Relaxed structures: Zn3P2

A uniaxial stress strained Zn3P2 along [001]. Positive strain is tensile. The atoms and the rest of the lattice relaxed, so that the only stress is the imposed one.

Zn3P2 (P42/nmc), -2.4% uniaxial strain along [001], relaxed in r2SCAN (VASP):
{"group": "P4_2/nmc", "origin": 2, "cell": {"a": 8.097, "c": 11.044}, "sites": [["P", "4c", 0.25, 0.75, 0.5011], ["P", "4d", 0.25, 0.25, 0.0039], ["P", "8f", 0.0032, 0.5032, 0.25], ["Zn", "8g", 0.0014, 0.75, 0.3972], ["Zn", "8g", 0.0326, 0.25, 0.8644], ["Zn", "8g", 0.0347, 0.75, 0.8567]]}

Zn3P2 (P42/nmc), -2.4% uniaxial strain along [001], relaxed in PBEsol (VASP):
{"group": "P4_2/nmc", "origin": 2, "cell": {"a": 8.056, "c": 10.959}, "sites": [["P", "4c", 0.25, 0.75, 0.0008], ["P", "4d", 0.25, 0.25, 0.0044], ["P", "8f", 0.0013, 0.5013, 0.25], ["Zn", "8g", 0.0013, 0.75, 0.3935], ["Zn", "8g", 0.0288, 0.25, 0.8651], ["Zn", "8g", 0.03, 0.75, 0.8605]]}

Zn3P2 (P42/nmc), -1.2% uniaxial strain along [001], relaxed in r2SCAN (VASP):
{"group": "P4_2/nmc", "origin": 2, "cell": {"a": 8.064, "c": 11.18}, "sites": [["P", "4c", 0.25, 0.75, 0.5012], ["P", "4d", 0.25, 0.25, 0.004], ["P", "8f", 0.0031, 0.5031, 0.25], ["Zn", "8g", 0.0017, 0.75, 0.397], ["Zn", "8g", 0.0335, 0.25, 0.8642], ["Zn", "8g", 0.0351, 0.75, 0.8571]]}

Zn3P2 (P42/nmc), -1.2% uniaxial strain along [001], relaxed in PBEsol (VASP):
{"group": "P4_2/nmc", "origin": 2, "cell": {"a": 8.022, "c": 11.093}, "sites": [["P", "4c", 0.25, 0.75, 0.5], ["P", "4d", 0.25, 0.25, 0.0043], ["P", "8f", 0.0016, 0.5016, 0.25], ["Zn", "8g", 0.0017, 0.75, 0.3936], ["Zn", "8g", 0.0291, 0.25, 0.8653], ["Zn", "8g", 0.0298, 0.75, 0.8604]]}

Zn3P2 (P42/nmc), +1.2% uniaxial strain along [001], relaxed in r2SCAN (VASP):
{"group": "P4_2/nmc", "origin": 2, "cell": {"a": 8.005, "c": 11.452}, "sites": [["P", "4c", 0.25, 0.75, 0.5045], ["P", "4d", 0.25, 0.25, 0.004], ["P", "8f", 0.0047, 0.5047, 0.25], ["Zn", "8g", 0.0033, 0.75, 0.3987], ["Zn", "8g", 0.0341, 0.25, 0.8651], ["Zn", "8g", 0.0346, 0.75, 0.8555]]}

Zn3P2 (P42/nmc), +1.2% uniaxial strain along [001], relaxed in PBEsol (VASP):
{"group": "P4_2/nmc", "origin": 2, "cell": {"a": 7.954, "c": 11.363}, "sites": [["P", "4c", 0.25, 0.75, 0.5023], ["P", "4d", 0.25, 0.25, 0.0042], ["P", "8f", 0.0027, 0.5027, 0.25], ["Zn", "8g", 0.0028, 0.75, 0.3945], ["Zn", "8g", 0.0292, 0.75, 0.8599], ["Zn", "8g", 0.0296, 0.25, 0.8655]]}

Zn3P2 (P42/nmc), +2.4% uniaxial strain along [001], relaxed in r2SCAN (VASP):
{"group": "P4_2/nmc", "origin": 2, "cell": {"a": 7.978, "c": 11.587}, "sites": [["P", "4c", 0.25, 0.75, 0.5047], ["P", "4d", 0.25, 0.25, 0.0037], ["P", "8f", 0.0048, 0.5048, 0.25], ["Zn", "8g", 0.0035, 0.75, 0.3989], ["Zn", "8g", 0.035, 0.25, 0.8646], ["Zn", "8g", 0.0352, 0.75, 0.8556]]}

Zn3P2 (P42/nmc), +2.4% uniaxial strain along [001], relaxed in PBEsol (VASP):
{"group": "P4_2/nmc", "origin": 2, "cell": {"a": 7.924, "c": 11.498}, "sites": [["P", "4c", 0.25, 0.75, 0.5031], ["P", "4d", 0.25, 0.25, 0.0041], ["P", "8f", 0.003, 0.503, 0.25], ["Zn", "8g", 0.0032, 0.75, 0.3949], ["Zn", "8g", 0.0293, 0.75, 0.8598], ["Zn", "8g", 0.0303, 0.25, 0.8653]]}

Zn3P2 (P42/nmc), +2.4% uniaxial strain along [001], other dimensions held, relaxed in r2SCAN (VASP):
{"group": "P4_2/nmc", "origin": 2, "cell": {"a": 8.034, "c": 11.587}, "sites": [["P", "4c", 0.25, 0.75, 0.5042], ["P", "4d", 0.25, 0.25, 0.0032], ["P", "8f", 0.0044, 0.5044, 0.25], ["Zn", "8g", 0.0031, 0.75, 0.3998], ["Zn", "8g", 0.036, 0.75, 0.8558], ["Zn", "8g", 0.0362, 0.25, 0.8629]]}

Zn3P2 (P42/nmc), +2.4% uniaxial strain along [001], other dimensions held, relaxed in PBEsol (VASP):
{"group": "P4_2/nmc", "origin": 2, "cell": {"a": 7.992, "c": 11.498}, "sites": [["P", "4c", 0.25, 0.75, 0.503], ["P", "4d", 0.25, 0.25, 0.004], ["P", "8f", 0.0034, 0.5034, 0.25], ["Zn", "8g", 0.0031, 0.75, 0.3961], ["Zn", "8g", 0.0308, 0.75, 0.8588], ["Zn", "8g", 0.0314, 0.25, 0.8648]]}
